Relaxed structures: InP

Films of InP with (11-20) faces were cut to different thicknesses. Each has the bulk's composition, and bare surfaces. The in-plane lattice was held at the bulk's, and all atoms relaxed.

InP (P63mc), relaxed in PBE+D4:
{"group": "P6_3mc", "cell": {"a": 4.157, "c": 6.829}, "sites": [["In", "2b", "1/3", "2/3", 0.4996], ["P", "2b", "1/3", "2/3", 0.1254]]}

InP (P63mc), relaxed in r2SCAN+D3(BJ)-ATM:
{"group": "P6_3mc", "cell": {"a": 4.154, "c": 6.821}, "sites": [["In", "2b", "1/3", "2/3", 0.4997], ["P", "2b", "1/3", "2/3", 0.1253]]}

The (11-20) surface of InP (P63mc), 4.2 Å film, relaxed in PBE+D4:
8
Lattice="6.8296 0 0 0 7.2005 0 0 0 15.1016" pbc="T T F"
P 5.858 1.167 6.259
P 2.443 6.033 6.259
In 3.533 0.905 7.189
In 0.118 6.296 7.189
In 0.118 2.695 7.912
In 3.533 4.505 7.912
P 2.443 2.433 8.843
P 5.858 4.767 8.843

The (11-20) surface of InP (P63mc), 6.3 Å film, relaxed in PBE+D4:
12
Lattice="6.8296 0 0 0 7.2005 0 0 0 17.2032" pbc="T T F"
P 5.958 1.388 6.294
P 2.543 5.813 6.294
In 3.571 0.843 6.853
In 0.156 6.357 6.853
In 6.663 2.349 8.602
P 2.452 2.376 8.602
P 5.866 4.825 8.602
In 3.248 4.851 8.602
In 3.571 0.843 10.35
In 0.156 6.357 10.35
P 5.958 1.388 10.909
P 2.543 5.813 10.909

The (11-20) surface of InP (P63mc), 8.4 Å film, relaxed in PBE+D4:
16
Lattice="6.8296 0 0 0 7.2005 0 0 0 19.3048" pbc="T T F"
P 5.966 1.333 6.292
P 2.551 5.867 6.292
In 3.61 0.836 6.996
In 0.196 6.364 6.996
In 6.727 2.385 8.493
In 3.312 4.815 8.493
P 2.478 2.391 8.652
P 5.892 4.81 8.652
P 5.892 1.209 10.653
P 2.478 5.991 10.653
In 3.312 1.215 10.812
In 6.727 5.985 10.812
In 0.196 2.764 12.308
In 3.61 4.437 12.308
P 2.551 2.267 13.013
P 5.966 4.933 13.013

The (11-20) surface of InP (P63mc), 8.4 Å film, relaxed in r2SCAN+D3(BJ)-ATM:
16
Lattice="6.8207 0 0 0 7.1943 0 0 0 19.3048" pbc="T T F"
P 5.952 1.319 6.319
P 2.542 5.875 6.319
In 3.604 0.837 7
In 0.194 6.357 7
In 6.722 2.386 8.497
In 3.312 4.809 8.497
P 2.478 2.389 8.647
P 5.889 4.805 8.647
P 5.889 1.208 10.658
P 2.478 5.986 10.658
In 3.312 1.212 10.808
In 6.722 5.983 10.808
In 0.194 2.76 12.305
In 3.604 4.434 12.305
P 2.542 2.278 12.986
P 5.952 4.916 12.986
